Relaxed structures: CuP2BiSe6

Sheets with different numbers of (0001) layers were taken from layered CuP2BiSe6, stacked as in the bulk. Each sheet stands free in vacuum, and its atoms and in-plane lattice relaxed.

CuP2BiSe6 (R-3), relaxed in HSE06+D3 (VASP):
{"group": "R-3", "cell": {"a": 6.564, "c": 41.332}, "sites": [["Bi", "6c", 0, 0, 0.0908], ["Cu", "6c", 0, 0, 0.3838], ["P", "6c", 0, 0, 0.2216], ["P", "6c", 0, 0, 0.276], ["Se", "18f", 0.0061, 0.6453, 0.3733], ["Se", "18f", 0.0066, 0.3824, 0.1261]]}

CuP2BiSe6 (R-3), relaxed in rev-vdW-DF2 (VASP):
{"group": "R-3", "cell": {"a": 6.596, "c": 40.074}, "sites": [["Bi", "6c", 0, 0, 0.0913], ["Cu", "6c", 0, 0, 0.3838], ["P", "6c", 0, 0, 0.2196], ["P", "6c", 0, 0, 0.2766], ["Se", "18f", 0.0017, 0.3539, 0.3715], ["Se", "18f", 0.0162, 0.624, 0.1277]]}

CuP2BiSe6 (R-3), relaxed in r2SCAN+D3(BJ) (VASP):
{"group": "R-3", "cell": {"a": 6.562, "c": 40.386}, "sites": [["Bi", "6c", 0, 0, 0.0909], ["Cu", "6c", 0, 0, 0.384], ["P", "6c", 0, 0, 0.2206], ["P", "6c", 0, 0, 0.2765], ["Se", "18f", 0.0065, 0.3549, 0.3723], ["Se", "18f", 0.0088, 0.6241, 0.1272]]}

A sheet of CuP2BiSe6 (R-3), 1 layer, relaxed in HSE06+D3 (VASP):
10
Lattice="6.5708 0 0 -3.2854 5.6905 0 0 0 16.5898" pbc="T T F"
Se 2.15 0.153 6.515
Se 5.364 1.785 6.515
Se 2.343 3.752 6.515
Cu 0 3.794 6.993
P 3.285 1.897 7.238
Bi 0 0 8.608
P 3.285 1.897 9.49
Se 1.216 2.153 10.096
Se -2.029 3.561 10.096
Se 0.813 5.667 10.096

A sheet of CuP2BiSe6 (R-3), 1 layer, relaxed in rev-vdW-DF2 (VASP):
10
Lattice="6.5773 0 0 -3.2886 5.6961 0 0 0 16.5898" pbc="T T F"
Se 2.131 0.116 6.501
Se 5.411 1.788 6.501
Se 2.324 3.792 6.501
Cu 0 3.797 7.003
P 3.289 1.899 7.24
Bi 0 0 8.629
P 3.289 1.899 9.527
Se 1.183 2.243 10.087
Se -1.937 3.55 10.087
Se 0.755 5.599 10.087

A sheet of CuP2BiSe6 (R-3), 1 layer, relaxed in r2SCAN+D3(BJ) (VASP):
10
Lattice="6.562 0 0 -3.281 5.6829 0 0 0 16.5898" pbc="T T F"
Se 2.169 0.118 6.513
Se 5.375 1.819 6.513
Se 2.299 3.746 6.513
Cu 0 3.789 7.023
P 3.281 1.894 7.234
Bi 0 0 8.6
P 3.281 1.894 9.498
Se 1.206 2.173 10.089
Se -2.002 3.552 10.089
Se 0.797 5.641 10.089

A sheet of CuP2BiSe6 (R-3), 2 layers, relaxed in HSE06+D3 (VASP):
20
Lattice="6.5656 0 0 -3.2828 5.686 0 0 0 23.3013" pbc="T T F"
Se 2.143 0.152 6.394
Se 5.363 1.78 6.394
Se 2.343 3.754 6.394
Cu 0 3.791 6.876
P 3.283 1.895 7.111
Bi 0 0 8.495
P 3.283 1.895 9.362
Se 1.214 2.168 9.963
Se -2.012 3.551 9.963
Se 0.799 5.653 9.963
Se -0.799 1.928 13.338
Se 2.012 4.03 13.338
Se -1.214 5.414 13.338
P 0 0 13.939
Bi 3.283 1.895 14.806
P 0 0 16.191
Cu 0 3.791 16.426
Se 4.486 0.116 16.908
Se 1.14 1.743 16.908
Se 4.223 3.827 16.908

A sheet of CuP2BiSe6 (R-3), 2 layers, relaxed in rev-vdW-DF2 (VASP):
20
Lattice="6.5859 0 0 -3.2929 5.7035 0 0 0 23.3013" pbc="T T F"
Se 2.138 0.114 6.492
Se 5.418 1.795 6.492
Se 2.322 3.795 6.492
Cu 0 3.802 7.005
P 3.293 1.901 7.223
Bi 0 0 8.62
P 3.293 1.901 9.512
Se 1.185 2.234 10.086
Se -1.95 3.56 10.086
Se 0.765 5.613 10.086
Se -0.765 1.992 13.216
Se 1.95 4.045 13.216
Se -1.185 5.37 13.216
P 0 0 13.79
Bi 3.293 1.901 14.682
P 0 0 16.078
Cu 0 3.802 16.296
Se 4.46 0.106 16.809
Se 1.155 1.788 16.809
Se 4.264 3.81 16.809

A sheet of CuP2BiSe6 (R-3), 2 layers, relaxed in r2SCAN+D3(BJ) (VASP):
20
Lattice="6.5596 0 0 -3.2798 5.6807 0 0 0 23.3013" pbc="T T F"
Se 2.164 0.118 6.467
Se 5.376 1.815 6.467
Se 2.3 3.748 6.467
Cu 0 3.787 6.975
P 3.28 1.894 7.184
Bi 0 0 8.56
P 3.28 1.894 9.448
Se 1.205 2.178 10.04
Se -1.996 3.548 10.04
Se 0.791 5.635 10.04
Se -0.791 1.939 13.262
Se 1.996 4.026 13.262
Se -1.205 5.396 13.262
P 0 0 13.854
Bi 3.28 1.894 14.742
P 0 0 16.118
Cu 0 3.787 16.327
Se 4.464 0.078 16.834
Se 1.116 1.776 16.834
Se 4.26 3.826 16.834
